Relaxed structures: AlBNP

In AlBNP, one N atom in 12 was replaced by C or O. All runs used one cell of 48 atoms, in which the atoms and the lattice relaxed.

AlBNP (P-6m2), relaxed in PBE+D3(BJ) (Quantum ESPRESSO):
{"group": "P-6m2", "cell": {"a": 3.163, "c": 6.492}, "sites": [["Al", "1d", "1/3", "2/3", 0.5], ["B", "1a", 0, 0, 0], ["N", "1f", "2/3", "1/3", 0.5], ["P", "1c", "1/3", "2/3", 0]]}

C substituting for N in AlBNP (P-6m2), 1 in 12, spin-polarized, relaxed in PBE+D3(BJ) (Quantum ESPRESSO):
{"group": "R32", "cell": {"a": 10.993, "c": 19.359}, "sites": [["Al", "9d", 0, 0.3325, 0], ["Al", "9d", 0, 0.8247, 0], ["Al", "18f", 0.0025, 0.836, 0.3333], ["B", "9e", 0, 0.1666, 0.5], ["B", "9e", 0, 0.6667, 0.5], ["B", "18f", 0, 0.1667, 0.8341], ["C", "3a", 0, 0, 0], ["N", "6c", 0, 0, 0.333], ["N", "9d", 0, 0.4989, 0], ["N", "18f", 0.0048, 0.5026, 0.3334], ["P", "9e", 0, 0.3333, 0.5], ["P", "9e", 0, 0.8333, 0.5], ["P", "18f", 0, 0.8333, 0.165]]}

O substituting for N in AlBNP (P-6m2), 1 in 12, relaxed in PBE+D3(BJ) (Quantum ESPRESSO):
{"group": "R32", "cell": {"a": 10.949, "c": 19.158}, "sites": [["Al", "9e", 0, 0.3358, 0.5], ["Al", "9e", 0, 0.8297, 0.5], ["Al", "18f", 0.0011, 0.8338, 0.166], ["B", "9d", 0, 0.1668, 0], ["B", "9d", 0, 0.6669, 0], ["B", "18f", 0.0001, 0.1667, 0.3351], ["N", "6c", 0, 0, 0.1667], ["N", "9e", 0, 0.5019, 0.5], ["N", "18f", 0.0015, 0.4993, 0.1665], ["O", "3b", 0, 0, 0.5], ["P", "9d", 0, 0.3333, 0], ["P", "9d", 0, 0.8333, 0], ["P", "18f", 0.0001, 0.8333, 0.6628]]}
